Relaxed structures: PtNiCu2

In PtNiCu2, one Ni atom in 8 was replaced by Fe, Co or Rh. All runs used one cell of 32 atoms, in which the atoms and the lattice relaxed.

PtNiCu2 (I4/mmm), relaxed in r2SCAN:
{"group": "I4/mmm", "cell": {"a": 3.656, "c": 7.324}, "sites": [["Cu", "4d", 0, 0.5, 0.25], ["Ni", "2a", 0, 0, 0], ["Pt", "2b", 0, 0, 0.5]]}

PtNiCu2 (I4/mmm), relaxed in PBEsol:
{"group": "I4/mmm", "cell": {"a": 3.642, "c": 7.288}, "sites": [["Cu", "4d", 0, 0.5, 0.25], ["Ni", "2a", 0, 0, 0], ["Pt", "2b", 0, 0, 0.5]]}

PtNiCu2 (I4/mmm), relaxed in r2SCAN+rVV10:
{"group": "I4/mmm", "cell": {"a": 3.642, "c": 7.293}, "sites": [["Cu", "4d", 0, 0.5, 0.25], ["Ni", "2a", 0, 0, 0], ["Pt", "2b", 0, 0, 0.5]]}

PtNiCu2 (I4/mmm), relaxed in HSE06:
{"group": "I4/mmm", "cell": {"a": 3.643, "c": 7.52}, "sites": [["Cu", "4d", 0, 0.5, 0.25], ["Ni", "2a", 0, 0, 0], ["Pt", "2b", 0, 0, 0.5]]}

Fe substituting for Ni in PtNiCu2 (I4/mmm), 1 in 8, spin-polarized, relaxed in r2SCAN (doubtful):
{"group": "P4/mmm", "cell": {"a": 7.322, "c": 7.357}, "sites": [["Cu", "8s", 0, 0.2517, 0.253], ["Cu", "8t", 0.2503, 0.5, 0.2495], ["Fe", "1a", 0, 0, 0], ["Ni", "1c", 0.5, 0.5, 0], ["Ni", "2f", 0, 0.5, 0], ["Ni", "4k", 0.2508, 0.2508, 0.5], ["Pt", "1b", 0, 0, 0.5], ["Pt", "1d", 0.5, 0.5, 0.5], ["Pt", "2e", 0, 0.5, 0.5], ["Pt", "4j", 0.2481, 0.2481, 0]]}

Fe substituting for Ni in PtNiCu2 (I4/mmm), 1 in 8, spin-polarized, relaxed in PBEsol:
{"group": "P4/mmm", "cell": {"a": 7.288, "c": 7.309}, "sites": [["Cu", "8s", 0, 0.2513, 0.2524], ["Cu", "8t", 0.2504, 0.5, 0.2493], ["Fe", "1a", 0, 0, 0], ["Ni", "1c", 0.5, 0.5, 0], ["Ni", "2f", 0, 0.5, 0], ["Ni", "4k", 0.2506, 0.2506, 0.5], ["Pt", "1b", 0, 0, 0.5], ["Pt", "1d", 0.5, 0.5, 0.5], ["Pt", "2e", 0, 0.5, 0.5], ["Pt", "4j", 0.2481, 0.2481, 0]]}

Fe substituting for Ni in PtNiCu2 (I4/mmm), 1 in 8, spin-polarized, relaxed in r2SCAN+rVV10 (doubtful):
{"group": "P4/mmm", "cell": {"a": 7.293, "c": 7.326}, "sites": [["Cu", "8s", 0, 0.2517, 0.2529], ["Cu", "8t", 0.2503, 0.5, 0.2496], ["Fe", "1a", 0, 0, 0], ["Ni", "1c", 0.5, 0.5, 0], ["Ni", "2f", 0, 0.5, 0], ["Ni", "4k", 0.2508, 0.2508, 0.5], ["Pt", "1b", 0, 0, 0.5], ["Pt", "1d", 0.5, 0.5, 0.5], ["Pt", "2e", 0, 0.5, 0.5], ["Pt", "4j", 0.2482, 0.2482, 0]]}

Co substituting for Ni in PtNiCu2 (I4/mmm), 1 in 8, spin-polarized, relaxed in r2SCAN (doubtful: the cells may be in different spin or electronic states, so their differences needn't come from the stated change):
{"group": "P4/mmm", "cell": {"a": 7.327, "c": 7.335}, "sites": [["Co", "1a", 0, 0, 0], ["Cu", "8s", 0, 0.2513, 0.252], ["Cu", "8t", 0.2503, 0.5, 0.2498], ["Ni", "1c", 0.5, 0.5, 0], ["Ni", "2f", 0, 0.5, 0], ["Ni", "4k", 0.2508, 0.2508, 0.5], ["Pt", "1b", 0, 0, 0.5], ["Pt", "1d", 0.5, 0.5, 0.5], ["Pt", "2e", 0, 0.5, 0.5], ["Pt", "4j", 0.249, 0.249, 0]]}

Co substituting for Ni in PtNiCu2 (I4/mmm), 1 in 8, spin-polarized, relaxed in PBEsol:
{"group": "P4/mmm", "cell": {"a": 7.281, "c": 7.305}, "sites": [["Co", "1a", 0, 0, 0], ["Cu", "8s", 0, 0.2505, 0.2513], ["Cu", "8t", 0.2502, 0.5, 0.2495], ["Ni", "1c", 0.5, 0.5, 0], ["Ni", "2f", 0, 0.5, 0], ["Ni", "4k", 0.2504, 0.2504, 0.5], ["Pt", "1b", 0, 0, 0.5], ["Pt", "1d", 0.5, 0.5, 0.5], ["Pt", "2e", 0, 0.5, 0.5], ["Pt", "4j", 0.2486, 0.2486, 0]]}

Co substituting for Ni in PtNiCu2 (I4/mmm), 1 in 8, spin-polarized, relaxed in r2SCAN+rVV10 (doubtful: the cells may be in different spin or electronic states, so their differences needn't come from the stated change):
{"group": "P4/mmm", "cell": {"a": 7.296, "c": 7.307}, "sites": [["Co", "1a", 0, 0, 0], ["Cu", "8s", 0, 0.2513, 0.2519], ["Cu", "8t", 0.2503, 0.5, 0.2498], ["Ni", "1c", 0.5, 0.5, 0], ["Ni", "2f", 0, 0.5, 0], ["Ni", "4k", 0.2507, 0.2507, 0.5], ["Pt", "1b", 0, 0, 0.5], ["Pt", "1d", 0.5, 0.5, 0.5], ["Pt", "2e", 0, 0.5, 0.5], ["Pt", "4j", 0.249, 0.249, 0]]}

Co substituting for Ni in PtNiCu2 (I4/mmm), 1 in 8, spin-polarized, relaxed in HSE06 (doubtful):
{"group": "P4/mmm", "cell": {"a": 7.534, "c": 7.279}, "sites": [["Co", "1a", 0, 0, 0], ["Cu", "8s", 0, 0.2521, 0.2531], ["Cu", "8t", 0.2508, 0.5, 0.2487], ["Ni", "1c", 0.5, 0.5, 0], ["Ni", "2f", 0, 0.5, 0], ["Ni", "4k", 0.2511, 0.2511, 0.5], ["Pt", "1b", 0, 0, 0.5], ["Pt", "1d", 0.5, 0.5, 0.5], ["Pt", "2e", 0, 0.5, 0.5], ["Pt", "4j", 0.2471, 0.2471, 0]]}

Rh substituting for Ni in PtNiCu2 (I4/mmm), 1 in 8, spin-polarized, relaxed in r2SCAN:
{"group": "P4/mmm", "cell": {"a": 7.383, "c": 7.274}, "sites": [["Cu", "8s", 0, 0.2525, 0.2509], ["Cu", "8t", 0.2501, 0.5, 0.2516], ["Ni", "1c", 0.5, 0.5, 0], ["Ni", "2f", 0, 0.5, 0], ["Ni", "4k", 0.2501, 0.2501, 0.5], ["Pt", "1b", 0, 0, 0.5], ["Pt", "1d", 0.5, 0.5, 0.5], ["Pt", "2e", 0, 0.5, 0.5], ["Pt", "4j", 0.2548, 0.2548, 0], ["Rh", "1a", 0, 0, 0]]}

Rh substituting for Ni in PtNiCu2 (I4/mmm), 1 in 8, spin-polarized, relaxed in PBEsol:
{"group": "P4/mmm", "cell": {"a": 7.328, "c": 7.273}, "sites": [["Cu", "8s", 0, 0.2525, 0.2512], ["Cu", "8t", 0.2503, 0.5, 0.2514], ["Ni", "1c", 0.5, 0.5, 0], ["Ni", "2f", 0, 0.5, 0], ["Ni", "4k", 0.2501, 0.2501, 0.5], ["Pt", "1b", 0, 0, 0.5], ["Pt", "1d", 0.5, 0.5, 0.5], ["Pt", "2e", 0, 0.5, 0.5], ["Pt", "4j", 0.2543, 0.2543, 0], ["Rh", "1a", 0, 0, 0]]}

Rh substituting for Ni in PtNiCu2 (I4/mmm), 1 in 8, spin-polarized, relaxed in r2SCAN+rVV10:
{"group": "P4/mmm", "cell": {"a": 7.347, "c": 7.253}, "sites": [["Cu", "8s", 0, 0.2525, 0.251], ["Cu", "8t", 0.2502, 0.5, 0.2516], ["Ni", "1c", 0.5, 0.5, 0], ["Ni", "2f", 0, 0.5, 0], ["Ni", "4k", 0.2501, 0.2501, 0.5], ["Pt", "1b", 0, 0, 0.5], ["Pt", "1d", 0.5, 0.5, 0.5], ["Pt", "2e", 0, 0.5, 0.5], ["Pt", "4j", 0.2549, 0.2549, 0], ["Rh", "1a", 0, 0, 0]]}
